Relaxed structures: Ru3Rh

In Ru3Rh, every Rh atom was replaced by Pd, Ag or Ir. Each began in the structure of Ru3Rh, and the atoms and the lattice relaxed within its symmetry.

AgRu3 (Pm-3m), held on the lattice of Ru3Rh, spin-polarized, relaxed in PBEsol (VASP):
{"group": "Pm-3m", "cell": {"a": 3.769}, "sites": [["Ag", "1a", 0, 0, 0], ["Ru", "3c", 0, 0.5, 0.5]]}
